Relaxed structures: HfOs2

A uniaxial stress strained HfOs2 along [11-20]. Positive strain is tensile. The atoms and the rest of the lattice relaxed, so that the only stress is the imposed one.

HfOs2 (P63/mmc), -0.75% uniaxial strain along [11-20], relaxed in r2SCAN:
{"group": "Cmcm", "cell": {"a": 5.137, "b": 8.988, "c": 8.559}, "sites": [["Hf", "8f", 0, 0.3336, 0.0675], ["Os", "4a", 0, 0, 0], ["Os", "4c", 0, 0.1721, 0.75], ["Os", "8g", 0.2411, 0.4132, 0.75]]}

HfOs2 (P63/mmc), -0.75% uniaxial strain along [11-20], relaxed in PBE:
{"group": "Cmcm", "cell": {"a": 5.17, "b": 9.045, "c": 8.592}, "sites": [["Hf", "8f", 0, 0.3336, 0.0671], ["Os", "4a", 0, 0, 0], ["Os", "4c", 0, 0.1721, 0.75], ["Os", "8g", 0.2411, 0.4132, 0.75]]}

HfOs2 (P63/mmc), +0.75% uniaxial strain along [11-20], relaxed in r2SCAN:
{"group": "Cmcm", "cell": {"a": 5.215, "b": 8.944, "c": 8.517}, "sites": [["Hf", "8f", 0, 0.3331, 0.567], ["Os", "4a", 0, 0, 0], ["Os", "4c", 0, 0.1734, 0.25], ["Os", "8g", 0.2406, 0.414, 0.25]]}

HfOs2 (P63/mmc), +0.75% uniaxial strain along [11-20], relaxed in PBE:
{"group": "Cmcm", "cell": {"a": 5.248, "b": 9.0, "c": 8.549}, "sites": [["Hf", "8f", 0, 0.3331, 0.5667], ["Os", "4a", 0, 0, 0], ["Os", "4c", 0, 0.1734, 0.25], ["Os", "8g", 0.2406, 0.414, 0.25]]}

HfOs2 (P63/mmc), +1.5% uniaxial strain along [11-20], relaxed in r2SCAN:
{"group": "Cmcm", "cell": {"a": 5.254, "b": 8.924, "c": 8.496}, "sites": [["Hf", "8f", 0, 0.3328, 0.5668], ["Os", "4a", 0, 0, 0], ["Os", "4c", 0, 0.174, 0.25], ["Os", "8g", 0.2404, 0.4144, 0.25]]}

HfOs2 (P63/mmc), +1.5% uniaxial strain along [11-20], relaxed in PBE:
{"group": "Cmcm", "cell": {"a": 5.287, "b": 8.98, "c": 8.528}, "sites": [["Hf", "8f", 0, 0.3328, 0.5665], ["Os", "4a", 0, 0, 0], ["Os", "4c", 0, 0.174, 0.25], ["Os", "8g", 0.2403, 0.4144, 0.25]]}

HfOs2 (P63/mmc), +1.5% uniaxial strain along [11-20], other dimensions held, relaxed in r2SCAN:
{"group": "Cmcm", "cell": {"a": 5.254, "b": 8.965, "c": 8.538}, "sites": [["Hf", "8f", 0, 0.3329, 0.567], ["Os", "4a", 0, 0, 0], ["Os", "4c", 0, 0.1738, 0.25], ["Os", "8g", 0.2404, 0.4142, 0.25]]}

HfOs2 (P63/mmc), +1.5% uniaxial strain along [11-20], other dimensions held, relaxed in PBE:
{"group": "Cmcm", "cell": {"a": 5.287, "b": 9.022, "c": 8.571}, "sites": [["Hf", "8f", 0, 0.3329, 0.5666], ["Os", "4a", 0, 0, 0], ["Os", "4c", 0, 0.1738, 0.25], ["Os", "8g", 0.2403, 0.4142, 0.25]]}
